Relaxed structures: Ca2PtAuP2

Biaxial strain was applied to Ca2PtAuP2 in the (001) plane. Positive strain is tensile. Indices refer to the conventional cell of the ordered crystal (Amm2). On the hexagonal axes of the simpler crystal in which Pt and Au aren't told apart, (001) is of the type {10-10}. The atoms and the rest of the lattice relaxed, so that the only stress is the imposed one.

Ca2PtAuP2 (P-6m2), relaxed in PBEsol (our DFT code):
{"group": "P-6m2", "cell": {"a": 4.105, "c": 8.2}, "sites": [["Au", "1d", "1/3", "2/3", 0.5], ["Ca", "2g", 0, 0, 0.242], ["P", "1c", "1/3", "2/3", 0], ["P", "1f", "2/3", "1/3", 0.5], ["Pt", "1e", "2/3", "1/3", 0]]}

Ca2PtAuP2 (P-6m2), relaxed in optPBE-vdW (VASP):
{"group": "P-6m2", "cell": {"a": 4.186, "c": 8.264}, "sites": [["Au", "1d", "1/3", "2/3", 0.5], ["Ca", "2g", 0, 0, 0.2417], ["P", "1c", "1/3", "2/3", 0], ["P", "1f", "2/3", "1/3", 0.5], ["Pt", "1e", "2/3", "1/3", 0]]}

Ca2PtAuP2 (P-6m2), relaxed in HSE06 (our DFT code):
{"group": "P-6m2", "cell": {"a": 4.128, "c": 8.325}, "sites": [["Au", "1d", "1/3", "2/3", 0.5], ["Ca", "2g", 0, 0, 0.2411], ["P", "1c", "1/3", "2/3", 0], ["P", "1f", "2/3", "1/3", 0.5], ["Pt", "1e", "2/3", "1/3", 0]]}

Ca2PtAuP2 (P-6m2), relaxed in HISS+SOC (our DFT code):
{"group": "P-6m2", "cell": {"a": 4.106, "c": 8.345}, "sites": [["Au", "1d", "1/3", "2/3", 0.5], ["Ca", "2g", 0, 0, 0.2412], ["P", "1c", "1/3", "2/3", 0], ["P", "1f", "2/3", "1/3", 0.5], ["Pt", "1e", "2/3", "1/3", 0]]}

Ca2PtAuP2 (P-6m2), +1.5% biaxial strain in the (001) plane, relaxed in r2SCAN (our DFT code):
{"group": "Amm2", "cell": {"a": 8.409, "b": 4.192, "c": 7.067}, "sites": [["Au", "2b", 0.5, 0, 0.3334], ["Ca", "4c", 0.2407, 0, 0.9992], ["P", "2a", 0, 0, 0.3299], ["P", "2b", 0.5, 0, 0.6718], ["Pt", "2a", 0, 0, 0.6664]]}

Ca2PtAuP2 (P-6m2), +1.5% biaxial strain in the (001) plane, relaxed in PBEsol (our DFT code):
{"group": "Amm2", "cell": {"a": 8.323, "b": 4.166, "c": 7.022}, "sites": [["Au", "2b", 0.5, 0, 0.3335], ["Ca", "4c", 0.2406, 0, 0.9992], ["P", "2a", 0, 0, 0.3298], ["P", "2b", 0.5, 0, 0.6717], ["Pt", "2a", 0, 0, 0.6665]]}

Ca2PtAuP2 (P-6m2), +1.5% biaxial strain in the (001) plane, relaxed in optPBE-vdW (VASP):
{"group": "Amm2", "cell": {"a": 8.388, "b": 4.249, "c": 7.163}, "sites": [["Au", "2b", 0.5, 0, 0.3337], ["Ca", "4c", 0.2405, 0, 0.9992], ["P", "2a", 0, 0, 0.3297], ["P", "2b", 0.5, 0, 0.6719], ["Pt", "2a", 0, 0, 0.6662]]}

Ca2PtAuP2 (P-6m2), +1.5% biaxial strain in the (001) plane, relaxed in HSE06 (our DFT code):
{"group": "Amm2", "cell": {"a": 8.453, "b": 4.191, "c": 7.07}, "sites": [["Au", "2b", 0.5, 0, 0.3337], ["Ca", "4c", 0.2409, 0, 0.9993], ["P", "2a", 0, 0, 0.3304], ["P", "2b", 0.5, 0, 0.6714], ["Pt", "2a", 0, 0, 0.666]]}

Ca2PtAuP2 (P-6m2), +1.5% biaxial strain in the (001) plane, relaxed in HISS+SOC (our DFT code):
{"group": "Amm2", "cell": {"a": 8.47, "b": 4.168, "c": 7.041}, "sites": [["Au", "2b", 0.5, 0, 0.3337], ["Ca", "4c", 0.2407, 0, 0.9994], ["P", "2a", 0, 0, 0.3302], ["P", "2b", 0.5, 0, 0.6712], ["Pt", "2a", 0, 0, 0.6661]]}

Ca2PtAuP2 (P-6m2), +3% biaxial strain in the (001) plane, relaxed in r2SCAN (our DFT code):
{"group": "Amm2", "cell": {"a": 8.533, "b": 4.254, "c": 6.993}, "sites": [["Au", "2b", 0.5, 0, 0.3334], ["Ca", "4c", 0.2389, 0, 0.9984], ["P", "2a", 0, 0, 0.3272], ["P", "2b", 0.5, 0, 0.6762], ["Pt", "2a", 0, 0, 0.6663]]}

Ca2PtAuP2 (P-6m2), +3% biaxial strain in the (001) plane, relaxed in PBEsol (our DFT code):
{"group": "Amm2", "cell": {"a": 8.446, "b": 4.228, "c": 6.948}, "sites": [["Au", "2b", 0.5, 0, 0.3336], ["Ca", "4c", 0.239, 0, 0.9984], ["P", "2a", 0, 0, 0.327], ["P", "2b", 0.5, 0, 0.6761], ["Pt", "2a", 0, 0, 0.6664]]}

Ca2PtAuP2 (P-6m2), +3% biaxial strain in the (001) plane, relaxed in optPBE-vdW (VASP):
{"group": "Amm2", "cell": {"a": 8.512, "b": 4.311, "c": 7.087}, "sites": [["Au", "2b", 0.5, 0, 0.334], ["Ca", "4c", 0.2389, 0, 0.9983], ["P", "2a", 0, 0, 0.3267], ["P", "2b", 0.5, 0, 0.6766], ["Pt", "2a", 0, 0, 0.6659]]}

Ca2PtAuP2 (P-6m2), +3% biaxial strain in the (001) plane, relaxed in HSE06 (our DFT code):
{"group": "Amm2", "cell": {"a": 8.578, "b": 4.253, "c": 7.009}, "sites": [["Au", "2b", 0.5, 0, 0.3341], ["Ca", "4c", 0.2405, 0, 0.9986], ["P", "2a", 0, 0, 0.3278], ["P", "2b", 0.5, 0, 0.6754], ["Pt", "2a", 0, 0, 0.6656]]}

Ca2PtAuP2 (P-6m2), +3% biaxial strain in the (001) plane, relaxed in HISS+SOC (our DFT code):
{"group": "Amm2", "cell": {"a": 8.596, "b": 4.229, "c": 6.975}, "sites": [["Au", "2b", 0.5, 0, 0.3339], ["Ca", "4c", 0.2406, 0, 0.9987], ["P", "2a", 0, 0, 0.3275], ["P", "2b", 0.5, 0, 0.6755], ["Pt", "2a", 0, 0, 0.6657]]}

Ca2PtAuP2 (P-6m2), +4.5% biaxial strain in the (001) plane, relaxed in r2SCAN (our DFT code):
{"group": "Amm2", "cell": {"a": 8.658, "b": 4.316, "c": 6.932}, "sites": [["Au", "2b", 0.5, 0, 0.3334], ["Ca", "4c", 0.2375, 0, 0.9976], ["P", "2a", 0, 0, 0.3249], ["P", "2b", 0.5, 0, 0.68], ["Pt", "2a", 0, 0, 0.6663]]}

Ca2PtAuP2 (P-6m2), +4.5% biaxial strain in the (001) plane, relaxed in PBEsol (our DFT code):
{"group": "Amm2", "cell": {"a": 8.569, "b": 4.29, "c": 6.884}, "sites": [["Au", "2b", 0.5, 0, 0.3336], ["Ca", "4c", 0.2377, 0, 0.9977], ["P", "2a", 0, 0, 0.3246], ["P", "2b", 0.5, 0, 0.68], ["Pt", "2a", 0, 0, 0.6665]]}

Ca2PtAuP2 (P-6m2), +4.5% biaxial strain in the (001) plane, relaxed in optPBE-vdW (VASP):
{"group": "Amm2", "cell": {"a": 8.636, "b": 4.374, "c": 7.021}, "sites": [["Au", "2b", 0.5, 0, 0.3343], ["Ca", "4c", 0.2378, 0, 0.9975], ["P", "2a", 0, 0, 0.3242], ["P", "2b", 0.5, 0, 0.6808], ["Pt", "2a", 0, 0, 0.6657]]}

Ca2PtAuP2 (P-6m2), +4.5% biaxial strain in the (001) plane, relaxed in HSE06 (our DFT code):
{"group": "Amm2", "cell": {"a": 8.703, "b": 4.315, "c": 6.955}, "sites": [["Au", "2b", 0.5, 0, 0.3345], ["Ca", "4c", 0.2399, 0, 0.9979], ["P", "2a", 0, 0, 0.3254], ["P", "2b", 0.5, 0, 0.6791], ["Pt", "2a", 0, 0, 0.6652]]}

Ca2PtAuP2 (P-6m2), +4.5% biaxial strain in the (001) plane, relaxed in HISS+SOC (our DFT code):
{"group": "Amm2", "cell": {"a": 8.721, "b": 4.291, "c": 6.906}, "sites": [["Au", "2b", 0.5, 0, 0.3343], ["Ca", "4c", 0.2398, 0, 0.998], ["P", "2a", 0, 0, 0.3241], ["P", "2b", 0.5, 0, 0.6802], ["Pt", "2a", 0, 0, 0.6653]]}

Ca2PtAuP2 (P-6m2), +4.5% biaxial strain in the (001) plane, other dimensions held, relaxed in r2SCAN (our DFT code):
{"group": "Amm2", "cell": {"a": 8.658, "b": 4.316, "c": 7.154}, "sites": [["Au", "2b", 0.5, 0, 0.3347], ["Ca", "4c", 0.2367, 0, 0.9981], ["P", "2a", 0, 0, 0.3278], ["P", "2b", 0.5, 0, 0.6759], ["Pt", "2a", 0, 0, 0.6654]]}

Ca2PtAuP2 (P-6m2), +4.5% biaxial strain in the (001) plane, other dimensions held, relaxed in PBEsol (our DFT code):
{"group": "Amm2", "cell": {"a": 8.569, "b": 4.29, "c": 7.109}, "sites": [["Au", "2b", 0.5, 0, 0.3347], ["Ca", "4c", 0.2367, 0, 0.9982], ["P", "2a", 0, 0, 0.3277], ["P", "2b", 0.5, 0, 0.6756], ["Pt", "2a", 0, 0, 0.6656]]}

Ca2PtAuP2 (P-6m2), +4.5% biaxial strain in the (001) plane, other dimensions held, relaxed in optPBE-vdW (VASP):
{"group": "Amm2", "cell": {"a": 8.636, "b": 4.374, "c": 7.25}, "sites": [["Au", "2b", 0.5, 0, 0.3352], ["Ca", "4c", 0.2367, 0, 0.998], ["P", "2a", 0, 0, 0.3274], ["P", "2b", 0.5, 0, 0.6763], ["Pt", "2a", 0, 0, 0.6651]]}

Ca2PtAuP2 (P-6m2), +4.5% biaxial strain in the (001) plane, other dimensions held, relaxed in HSE06 (our DFT code):
{"group": "Amm2", "cell": {"a": 8.703, "b": 4.315, "c": 7.152}, "sites": [["Au", "2b", 0.5, 0, 0.3353], ["Ca", "4c", 0.2391, 0, 0.9983], ["P", "2a", 0, 0, 0.3281], ["P", "2b", 0.5, 0, 0.6755], ["Pt", "2a", 0, 0, 0.6646]]}

Ca2PtAuP2 (P-6m2), +4.5% biaxial strain in the (001) plane, other dimensions held, relaxed in HISS+SOC (our DFT code):
{"group": "Amm2", "cell": {"a": 8.721, "b": 4.291, "c": 7.112}, "sites": [["Au", "2b", 0.5, 0, 0.3351], ["Ca", "4c", 0.2389, 0, 0.9984], ["P", "2a", 0, 0, 0.3278], ["P", "2b", 0.5, 0, 0.6755], ["Pt", "2a", 0, 0, 0.6649]]}
